Relaxed structures: C8H6F3NO

Hydrostatic pressure was applied to C8H6F3NO. The atoms and the lattice relaxed at each pressure.

C8H6F3NO (P-1), relaxed in r2SCAN+D3(BJ) (doubtful: two programs disagree under rVV10):
{"group": "P-1", "cell": {"a": 4.948, "b": 6.967, "c": 11.26, "alpha": 101.61, "beta": 99.41, "gamma": 99.26}, "sites": [["C", "2i", 0.194, 0.5046, 0.172], ["C", "2i", 0.21, 0.3587, 0.2385], ["C", "2i", 0.323, 0.4709, 0.6557], ["C", "2i", 0.3387, 0.3242, 0.7219], ["C", "2i", 0.4059, 0.8108, 0.1124], ["C", "2i", 0.4198, 0.6627, 0.1917], ["C", "2i", 0.4522, 0.3699, 0.3251], ["C", "2i", 0.4818, 0.2121, 0.3953], ["F", "2i", 0.1534, 0.862, 0.0943], ["F", "2i", 0.4021, 0.0195, 0.84], ["F", "2i", 0.4514, 0.7349, 0.9985], ["H", "2i", 0.0061, 0.4952, 0.1051], ["H", "2i", 0.0356, 0.2341, 0.2203], ["H", "2i", 0.0621, 0.1438, 0.3933], ["H", "2i", 0.135, 0.4623, 0.5888], ["H", "2i", 0.1632, 0.2018, 0.7077], ["H", "2i", 0.2653, 0.9963, 0.4598], ["N", "2i", 0.2474, 0.0985, 0.4066], ["O", "2i", 0.2821, 0.8129, 0.5607]]}

C8H6F3NO (P-1), relaxed in rVV10 (doubtful: two programs disagree under rVV10):
{"group": "P-1", "cell": {"a": 4.951, "b": 6.956, "c": 11.331, "alpha": 102.0, "beta": 99.68, "gamma": 99.34}, "sites": [["C", "2i", 0.1926, 0.5033, 0.1703], ["C", "2i", 0.2092, 0.3571, 0.237], ["C", "2i", 0.3204, 0.4689, 0.6558], ["C", "2i", 0.3361, 0.3224, 0.7226], ["C", "2i", 0.4059, 0.8113, 0.1112], ["C", "2i", 0.4202, 0.6632, 0.1904], ["C", "2i", 0.4531, 0.3701, 0.3246], ["C", "2i", 0.4818, 0.2124, 0.3952], ["F", "2i", 0.15, 0.8646, 0.0932], ["F", "2i", 0.397, 0.0155, 0.841], ["F", "2i", 0.4488, 0.7326, 0.9953], ["H", "2i", 0.0029, 0.4923, 0.103], ["H", "2i", 0.0338, 0.2306, 0.218], ["H", "2i", 0.0583, 0.1433, 0.393], ["H", "2i", 0.1308, 0.4583, 0.5882], ["H", "2i", 0.1588, 0.199, 0.7082], ["H", "2i", 0.2637, 0.9946, 0.4595], ["N", "2i", 0.2456, 0.0974, 0.4061], ["O", "2i", 0.2792, 0.8121, 0.5593]]}

C8H6F3NO (P-1), relaxed in r2SCAN+D3(BJ)-ATM:
{"group": "P-1", "cell": {"a": 4.96, "b": 7.01, "c": 11.289, "alpha": 101.24, "beta": 99.32, "gamma": 99.34}, "sites": [["C", "2i", 0.1946, 0.5037, 0.1726], ["C", "2i", 0.2105, 0.358, 0.2389], ["C", "2i", 0.3247, 0.4723, 0.6554], ["C", "2i", 0.3404, 0.3258, 0.7214], ["C", "2i", 0.4048, 0.8096, 0.1135], ["C", "2i", 0.4193, 0.6613, 0.1924], ["C", "2i", 0.4517, 0.369, 0.3253], ["C", "2i", 0.4812, 0.2116, 0.3954], ["F", "2i", 0.153, 0.8605, 0.0963], ["F", "2i", 0.4037, 0.0222, 0.8393], ["F", "2i", 0.4492, 0.7357, 0.9998], ["H", "2i", 0.0076, 0.4945, 0.1058], ["H", "2i", 0.037, 0.234, 0.2207], ["H", "2i", 0.0625, 0.1436, 0.3939], ["H", "2i", 0.1377, 0.4639, 0.5887], ["H", "2i", 0.1659, 0.2036, 0.7069], ["H", "2i", 0.2654, 0.9968, 0.4603], ["N", "2i", 0.2476, 0.0989, 0.4073], ["O", "2i", 0.2832, 0.8137, 0.5612]]}

C8H6F3NO (P-1), relaxed in HSE06+D3(BJ):
{"group": "P-1", "cell": {"a": 4.959, "b": 7.041, "c": 11.732, "alpha": 99.59, "beta": 99.75, "gamma": 100.64}, "sites": [["C", "2i", 0.2015, 0.4946, 0.1759], ["C", "2i", 0.2179, 0.3508, 0.2421], ["C", "2i", 0.3198, 0.4721, 0.6544], ["C", "2i", 0.3364, 0.3272, 0.72], ["C", "2i", 0.4069, 0.8055, 0.1187], ["C", "2i", 0.4244, 0.6556, 0.1951], ["C", "2i", 0.4576, 0.3667, 0.3274], ["C", "2i", 0.4851, 0.2113, 0.3978], ["F", "2i", 0.1546, 0.8513, 0.103], ["F", "2i", 0.4026, 0.0265, 0.8366], ["F", "2i", 0.4483, 0.7377, 0.0105], ["H", "2i", 0.0148, 0.4811, 0.1098], ["H", "2i", 0.0453, 0.2242, 0.225], ["H", "2i", 0.0662, 0.1476, 0.3994], ["H", "2i", 0.133, 0.4599, 0.5885], ["H", "2i", 0.1627, 0.2022, 0.7058], ["H", "2i", 0.265, 0, 0.4646], ["N", "2i", 0.2499, 0.1029, 0.4132], ["O", "2i", 0.2803, 0.8149, 0.5615]]}

C8H6F3NO (P-1), at 1.5 GPa, relaxed in r2SCAN+D3(BJ) (doubtful: two programs disagree under rVV10):
{"group": "P-1", "cell": {"a": 4.851, "b": 6.857, "c": 10.696, "alpha": 103.68, "beta": 100.21, "gamma": 97.84}, "sites": [["C", "2i", 0.1772, 0.5184, 0.1697], ["C", "2i", 0.1933, 0.369, 0.2362], ["C", "2i", 0.3247, 0.4683, 0.6525], ["C", "2i", 0.3395, 0.3194, 0.7197], ["C", "2i", 0.403, 0.8172, 0.1062], ["C", "2i", 0.4117, 0.6725, 0.1908], ["C", "2i", 0.4437, 0.3745, 0.3254], ["C", "2i", 0.4767, 0.2126, 0.3948], ["F", "2i", 0.1496, 0.8763, 0.0837], ["F", "2i", 0.3954, 0.0134, 0.8427], ["F", "2i", 0.45, 0.7284, 0.9864], ["H", "2i", 0.0126, 0.2463, 0.2155], ["H", "2i", 0.0171, 0.4851, 0.8985], ["H", "2i", 0.0502, 0.1369, 0.385], ["H", "2i", 0.131, 0.4632, 0.5831], ["H", "2i", 0.1573, 0.2003, 0.7046], ["H", "2i", 0.2625, 0.9878, 0.4532], ["N", "2i", 0.2411, 0.0909, 0.3982], ["O", "2i", 0.2809, 0.809, 0.555]]}

C8H6F3NO (P-1), at 1.5 GPa, relaxed in rVV10 (doubtful: two programs disagree under rVV10):
{"group": "P-1", "cell": {"a": 4.865, "b": 6.84, "c": 10.846, "alpha": 103.96, "beta": 100.23, "gamma": 97.93}, "sites": [["C", "2i", 0.179, 0.5165, 0.1688], ["C", "2i", 0.1956, 0.3671, 0.2354], ["C", "2i", 0.3209, 0.4663, 0.6534], ["C", "2i", 0.3359, 0.3177, 0.721], ["C", "2i", 0.4049, 0.8178, 0.106], ["C", "2i", 0.4141, 0.6728, 0.1898], ["C", "2i", 0.4465, 0.3747, 0.3249], ["C", "2i", 0.478, 0.2132, 0.3947], ["F", "2i", 0.1483, 0.8786, 0.0839], ["F", "2i", 0.3901, 0.009, 0.8431], ["F", "2i", 0.4504, 0.7268, 0.9851], ["H", "2i", 0.0149, 0.2423, 0.2144], ["H", "2i", 0.016, 0.489, 0.8996], ["H", "2i", 0.0487, 0.1382, 0.3861], ["H", "2i", 0.1261, 0.4593, 0.5841], ["H", "2i", 0.1527, 0.1975, 0.7064], ["H", "2i", 0.2617, 0.9876, 0.4539], ["N", "2i", 0.2407, 0.0911, 0.3987], ["O", "2i", 0.2779, 0.8086, 0.5545]]}

C8H6F3NO (P-1), at 1.5 GPa, relaxed in r2SCAN+D3(BJ)-ATM:
{"group": "P-1", "cell": {"a": 4.858, "b": 6.871, "c": 10.729, "alpha": 103.5, "beta": 100.22, "gamma": 97.88}, "sites": [["C", "2i", 0.1777, 0.5178, 0.1698], ["C", "2i", 0.1938, 0.3686, 0.2363], ["C", "2i", 0.3253, 0.4687, 0.6526], ["C", "2i", 0.3402, 0.32, 0.7197], ["C", "2i", 0.4026, 0.8167, 0.1066], ["C", "2i", 0.4115, 0.6718, 0.1909], ["C", "2i", 0.4436, 0.3742, 0.3253], ["C", "2i", 0.4766, 0.2126, 0.3948], ["F", "2i", 0.1491, 0.8751, 0.0842], ["F", "2i", 0.3969, 0.014, 0.8423], ["F", "2i", 0.45, 0.7292, 0.9873], ["H", "2i", 0.0135, 0.246, 0.2156], ["H", "2i", 0.0163, 0.4859, 0.8984], ["H", "2i", 0.0506, 0.1373, 0.3854], ["H", "2i", 0.132, 0.4636, 0.5832], ["H", "2i", 0.1584, 0.2008, 0.7045], ["H", "2i", 0.2626, 0.9885, 0.4535], ["N", "2i", 0.2412, 0.0915, 0.3986], ["O", "2i", 0.2814, 0.8093, 0.5554]]}

C8H6F3NO (P-1), at 1.5 GPa, relaxed in HSE06+D3(BJ):
{"group": "P-1", "cell": {"a": 4.85, "b": 6.863, "c": 10.982, "alpha": 102.47, "beta": 100.19, "gamma": 98.41}, "sites": [["C", "2i", 0.1827, 0.5126, 0.1709], ["C", "2i", 0.1986, 0.3646, 0.2377], ["C", "2i", 0.3235, 0.4686, 0.6527], ["C", "2i", 0.3385, 0.3207, 0.7199], ["C", "2i", 0.404, 0.8163, 0.1095], ["C", "2i", 0.4148, 0.6687, 0.1916], ["C", "2i", 0.4464, 0.3732, 0.3262], ["C", "2i", 0.4777, 0.2126, 0.3962], ["F", "2i", 0.1501, 0.8715, 0.0887], ["F", "2i", 0.3987, 0.0146, 0.8404], ["F", "2i", 0.4517, 0.7344, 0.9943], ["H", "2i", 0.0102, 0.494, 0.8973], ["H", "2i", 0.0196, 0.2403, 0.2179], ["H", "2i", 0.0517, 0.141, 0.39], ["H", "2i", 0.1309, 0.4616, 0.5841], ["H", "2i", 0.1576, 0.1998, 0.705], ["H", "2i", 0.2617, 0.9905, 0.4566], ["N", "2i", 0.2417, 0.0947, 0.4031], ["O", "2i", 0.2812, 0.8104, 0.5563]]}

C8H6F3NO (P-1), at 3 GPa, relaxed in r2SCAN+D3(BJ):
{"group": "P-1", "cell": {"a": 4.78, "b": 6.773, "c": 10.448, "alpha": 104.83, "beta": 100.73, "gamma": 96.85}, "sites": [["C", "2i", 0.167, 0.5263, 0.1688], ["C", "2i", 0.1829, 0.3745, 0.235], ["C", "2i", 0.3264, 0.4664, 0.6498], ["C", "2i", 0.3406, 0.3159, 0.7173], ["C", "2i", 0.4021, 0.8209, 0.1035], ["C", "2i", 0.4067, 0.6785, 0.1911], ["C", "2i", 0.4379, 0.3769, 0.3257], ["C", "2i", 0.4728, 0.2126, 0.3946], ["F", "2i", 0.1472, 0.8842, 0.0773], ["F", "2i", 0.391, 0.0095, 0.8433], ["F", "2i", 0.4526, 0.724, 0.9815], ["H", "2i", 0.0014, 0.7475, 0.7873], ["H", "2i", 0.0308, 0.4738, 0.9004], ["H", "2i", 0.0414, 0.1329, 0.3794], ["H", "2i", 0.1294, 0.4631, 0.5788], ["H", "2i", 0.1545, 0.1983, 0.7014], ["H", "2i", 0.2597, 0.9827, 0.449], ["N", "2i", 0.2361, 0.0861, 0.3928], ["O", "2i", 0.2807, 0.807, 0.5511]]}

C8H6F3NO (P-1), at 3 GPa, relaxed in rVV10:
{"group": "P-1", "cell": {"a": 4.79, "b": 6.775, "c": 10.575, "alpha": 105.06, "beta": 100.43, "gamma": 96.85}, "sites": [["C", "2i", 0.1681, 0.5243, 0.168], ["C", "2i", 0.1843, 0.3725, 0.2342], ["C", "2i", 0.3256, 0.4646, 0.6505], ["C", "2i", 0.3397, 0.3146, 0.7183], ["C", "2i", 0.4026, 0.8213, 0.1036], ["C", "2i", 0.4075, 0.6785, 0.1903], ["C", "2i", 0.4388, 0.377, 0.3253], ["C", "2i", 0.4724, 0.2132, 0.3946], ["F", "2i", 0.1445, 0.8863, 0.0782], ["F", "2i", 0.3877, 0.0061, 0.8435], ["F", "2i", 0.4529, 0.723, 0.9804], ["H", "2i", 0.0008, 0.2484, 0.2114], ["H", "2i", 0.0297, 0.4777, 0.9014], ["H", "2i", 0.0383, 0.1329, 0.3803], ["H", "2i", 0.1281, 0.4598, 0.5796], ["H", "2i", 0.1532, 0.1962, 0.7029], ["H", "2i", 0.2584, 0.9815, 0.4492], ["N", "2i", 0.2346, 0.0856, 0.393], ["O", "2i", 0.2797, 0.8056, 0.55]]}

C8H6F3NO (P-1), at 3 GPa, relaxed in r2SCAN+D3(BJ)-ATM:
{"group": "P-1", "cell": {"a": 4.787, "b": 6.781, "c": 10.473, "alpha": 104.72, "beta": 100.71, "gamma": 96.89}, "sites": [["C", "2i", 0.1677, 0.5258, 0.1689], ["C", "2i", 0.1835, 0.3742, 0.2351], ["C", "2i", 0.3268, 0.4667, 0.65], ["C", "2i", 0.341, 0.3164, 0.7174], ["C", "2i", 0.402, 0.8205, 0.1037], ["C", "2i", 0.4068, 0.6779, 0.1911], ["C", "2i", 0.438, 0.3767, 0.3257], ["C", "2i", 0.4727, 0.2126, 0.3946], ["F", "2i", 0.1473, 0.8835, 0.0778], ["F", "2i", 0.3918, 0.01, 0.8433], ["F", "2i", 0.4523, 0.7243, 0.982], ["H", "2i", 0.0004, 0.7478, 0.7871], ["H", "2i", 0.0297, 0.4746, 0.9002], ["H", "2i", 0.0418, 0.1333, 0.3798], ["H", "2i", 0.1302, 0.4633, 0.5792], ["H", "2i", 0.1552, 0.1987, 0.7016], ["H", "2i", 0.2599, 0.9832, 0.4493], ["N", "2i", 0.2363, 0.0866, 0.3932], ["O", "2i", 0.2812, 0.8072, 0.5514]]}

C8H6F3NO (P-1), at 3 GPa, relaxed in HSE06+D3(BJ):
{"group": "P-1", "cell": {"a": 4.771, "b": 6.782, "c": 10.621, "alpha": 103.93, "beta": 100.45, "gamma": 97.17}, "sites": [["C", "2i", 0.1702, 0.5216, 0.1692], ["C", "2i", 0.1855, 0.3712, 0.2359], ["C", "2i", 0.3284, 0.4668, 0.6499], ["C", "2i", 0.3421, 0.3176, 0.7178], ["C", "2i", 0.4019, 0.8201, 0.1057], ["C", "2i", 0.4077, 0.675, 0.1912], ["C", "2i", 0.4375, 0.3761, 0.3266], ["C", "2i", 0.4714, 0.2128, 0.396], ["F", "2i", 0.1465, 0.8804, 0.0812], ["F", "2i", 0.3957, 0.011, 0.8416], ["F", "2i", 0.454, 0.7294, 0.9871], ["H", "2i", 0.0027, 0.2481, 0.2141], ["H", "2i", 0.026, 0.4809, 0.9002], ["H", "2i", 0.0402, 0.135, 0.3836], ["H", "2i", 0.1326, 0.4624, 0.5795], ["H", "2i", 0.1568, 0.1991, 0.7022], ["H", "2i", 0.2585, 0.9838, 0.4513], ["N", "2i", 0.2349, 0.0886, 0.3967], ["O", "2i", 0.2832, 0.8068, 0.5514]]}

C8H6F3NO (P-1), at 4.5 GPa, relaxed in r2SCAN+D3(BJ) (doubtful: two programs disagree under rVV10):
{"group": "P-1", "cell": {"a": 4.737, "b": 6.699, "c": 10.299, "alpha": 105.73, "beta": 101.32, "gamma": 96.24}, "sites": [["C", "2i", 0.1632, 0.5316, 0.1684], ["C", "2i", 0.1792, 0.378, 0.2344], ["C", "2i", 0.3225, 0.4655, 0.6486], ["C", "2i", 0.3368, 0.3135, 0.7159], ["C", "2i", 0.4041, 0.8234, 0.1019], ["C", "2i", 0.4069, 0.6827, 0.1914], ["C", "2i", 0.4383, 0.3783, 0.3258], ["C", "2i", 0.4737, 0.2124, 0.3943], ["F", "2i", 0.1487, 0.8903, 0.074], ["F", "2i", 0.3838, 0.0066, 0.8438], ["F", "2i", 0.4538, 0.7201, 0.978], ["H", "2i", 0.0079, 0.7436, 0.7887], ["H", "2i", 0.0374, 0.4662, 0.9012], ["H", "2i", 0.039, 0.1324, 0.3761], ["H", "2i", 0.1225, 0.4633, 0.5768], ["H", "2i", 0.1479, 0.1966, 0.6994], ["H", "2i", 0.2593, 0.9807, 0.4472], ["N", "2i", 0.2355, 0.084, 0.3897], ["O", "2i", 0.2771, 0.8073, 0.549]]}

C8H6F3NO (P-1), at 4.5 GPa, relaxed in rVV10 (doubtful: two programs disagree under rVV10):
{"group": "P-1", "cell": {"a": 4.753, "b": 6.707, "c": 10.425, "alpha": 105.91, "beta": 101.27, "gamma": 96.19}, "sites": [["C", "2i", 0.1644, 0.5306, 0.1677], ["C", "2i", 0.1804, 0.3771, 0.2336], ["C", "2i", 0.3211, 0.4644, 0.649], ["C", "2i", 0.335, 0.3128, 0.7166], ["C", "2i", 0.4056, 0.824, 0.1023], ["C", "2i", 0.4084, 0.6829, 0.1909], ["C", "2i", 0.4391, 0.3785, 0.3255], ["C", "2i", 0.4731, 0.2128, 0.3942], ["F", "2i", 0.1475, 0.8929, 0.0749], ["F", "2i", 0.379, 0.0037, 0.8435], ["F", "2i", 0.4545, 0.7192, 0.9772], ["H", "2i", 0.0066, 0.7459, 0.79], ["H", "2i", 0.0359, 0.133, 0.377], ["H", "2i", 0.0363, 0.4683, 0.9021], ["H", "2i", 0.1205, 0.4614, 0.5774], ["H", "2i", 0.1453, 0.1959, 0.7007], ["H", "2i", 0.258, 0.9802, 0.4474], ["N", "2i", 0.2338, 0.084, 0.3899], ["O", "2i", 0.2763, 0.8069, 0.5484]]}

C8H6F3NO (P-1), at 4.5 GPa, relaxed in r2SCAN+D3(BJ)-ATM:
{"group": "P-1", "cell": {"a": 4.742, "b": 6.709, "c": 10.314, "alpha": 105.61, "beta": 101.26, "gamma": 96.32}, "sites": [["C", "2i", 0.1636, 0.531, 0.1685], ["C", "2i", 0.1796, 0.3777, 0.2345], ["C", "2i", 0.3231, 0.4656, 0.6486], ["C", "2i", 0.3373, 0.3138, 0.716], ["C", "2i", 0.4039, 0.823, 0.1021], ["C", "2i", 0.4068, 0.6821, 0.1914], ["C", "2i", 0.4381, 0.3782, 0.3258], ["C", "2i", 0.4735, 0.2123, 0.3944], ["F", "2i", 0.1486, 0.8894, 0.0744], ["F", "2i", 0.3847, 0.0071, 0.8437], ["F", "2i", 0.4538, 0.7205, 0.9785], ["H", "2i", 0.0073, 0.7439, 0.7885], ["H", "2i", 0.0367, 0.467, 0.9011], ["H", "2i", 0.0392, 0.1323, 0.3765], ["H", "2i", 0.1235, 0.4634, 0.5769], ["H", "2i", 0.1487, 0.197, 0.6996], ["H", "2i", 0.2594, 0.9808, 0.4474], ["N", "2i", 0.2355, 0.0842, 0.3901], ["O", "2i", 0.2776, 0.8073, 0.5493]]}

C8H6F3NO (P-1), at 4.5 GPa, relaxed in HSE06+D3(BJ):
{"group": "P-1", "cell": {"a": 4.732, "b": 6.705, "c": 10.425, "alpha": 105.02, "beta": 101.14, "gamma": 96.56}, "sites": [["C", "2i", 0.1664, 0.5278, 0.1688], ["C", "2i", 0.1819, 0.3756, 0.2353], ["C", "2i", 0.3229, 0.4663, 0.6489], ["C", "2i", 0.3367, 0.3156, 0.7168], ["C", "2i", 0.4047, 0.8228, 0.1035], ["C", "2i", 0.4087, 0.6795, 0.1913], ["C", "2i", 0.4387, 0.3777, 0.3265], ["C", "2i", 0.4732, 0.2125, 0.3956], ["F", "2i", 0.1492, 0.8871, 0.0773], ["F", "2i", 0.3871, 0.0079, 0.8423], ["F", "2i", 0.4551, 0.725, 0.9825], ["H", "2i", 0.0045, 0.7467, 0.7873], ["H", "2i", 0.0332, 0.4719, 0.901], ["H", "2i", 0.039, 0.1346, 0.3802], ["H", "2i", 0.1236, 0.4634, 0.5777], ["H", "2i", 0.1479, 0.1984, 0.7009], ["H", "2i", 0.2587, 0.9818, 0.4494], ["N", "2i", 0.2352, 0.0865, 0.3934], ["O", "2i", 0.2787, 0.8073, 0.5496]]}
